Relaxed structures: RuAl

In RuAl, every Ru atom was replaced by Fe, Co or Rh. Each began in the structure of RuAl, and the atoms and the lattice relaxed within its symmetry.

CoAl (Pm-3m), held on the lattice of RuAl, spin-polarized, relaxed in PBEsol (VASP):
{"group": "Pm-3m", "cell": {"a": 2.976}, "sites": [["Al", "1a", 0, 0, 0], ["Co", "1b", 0.5, 0.5, 0.5]]}

CoAl (Pm-3m), held on the lattice of RuAl, spin-polarized, relaxed in AM05 (Quantum ESPRESSO):
{"group": "Pm-3m", "cell": {"a": 2.974}, "sites": [["Al", "1a", 0, 0, 0], ["Co", "1b", 0.5, 0.5, 0.5]]}

CoAl (Pm-3m), held on the lattice of RuAl, spin-polarized, relaxed in PBE (SIESTA):
{"group": "Pm-3m", "cell": {"a": 3.007}, "sites": [["Al", "1a", 0, 0, 0], ["Co", "1b", 0.5, 0.5, 0.5]]}
